Trigonal Sc3Ni2Cu from first principles

Sc3Ni2Cu was modelled from Sc3Au2Cu (P-3m1) by replacing Au by Ni.

How was it computed?
The DFT code relaxed the cell in r2SCAN, with the DFT code's soft PAW datasets, plane waves to 500 eV, Gaussian smearing of 0.1 eV. A copy was also relaxed with the hybrid HSE06 and PBEsol.

Computing times, on virtual CPUs of a shared Intel Xeon server
Method | k-points | One run
r2SCAN | 8×8×3 | 1.7 min on 1 CPU
PBEsol | 8×8×3 | 49 s on 1 CPU
r2SCAN+rVV10 | 8×8×3 | 1.6 min on 2 CPUs
HSE06 | 8×8×3 | 78 s on 8 CPUs
HISS | 8×8×3 | 88 s on 8 CPUs
One run is the wall time to compute the 12-atom cell from scratch, at fixed geometry with those k-points, plus any analysis of its bands, orbitals and charges, which differs between methods.

The properties listed below are for a state with no moment on Ni. HSE06 tends to make a metal's bands too wide and its moments too large, so a GGA is often nearer to measurement. The density of states is a broadened average over interpolated bands, and can be 20% or more from the value at the Fermi level itself.

Where are the atoms?
data_Sc3Ni2Cu
_symmetry_space_group_name_H-M 'P-3m1'
_symmetry_Int_Tables_number 164
_cell_length_a 4.49
_cell_length_b 4.49
_cell_length_c 11.011
_cell_angle_alpha 90
_cell_angle_beta 90
_cell_angle_gamma 120
loop_
_atom_site_label
_atom_site_fract_x
_atom_site_fract_y
_atom_site_fract_z
Sc1 0 0 0.2543
Sc2 0.3333 0.6667 0.0841
Sc3 0.6667 0.3333 0.4197
Cu1 0.6667 0.3333 0.1662
Ni1 0 0 0
Ni2 0 0 0.5
Ni3 0.3333 0.6667 0.3353

What is known of its stability?
At 0 K, PBEsol finds no imaginary vibration at the zone centre.

What does the calculation predict?
Property | r2SCAN | HSE06 | PBEsol
Formation energy (eV/atom) | −0.419 | −0.429 | −0.423
Volume per atom (Å³) | 16.02 | 16.23 | 15.64
Bulk modulus (GPa) | 109 | n/a | 112
Density of states within 0.4 eV of E_F (states/eV per atom) | 0.66 | 0.54 | 0.71
Shear modulus (GPa) | 44 | n/a | 46
Debye temperature from elasticity (K) | 377 | n/a | 381

It has no band gap in r2SCAN, and the states at the Fermi level are mainly Sc d and Ni d. It has none in HSE06 or HISS either.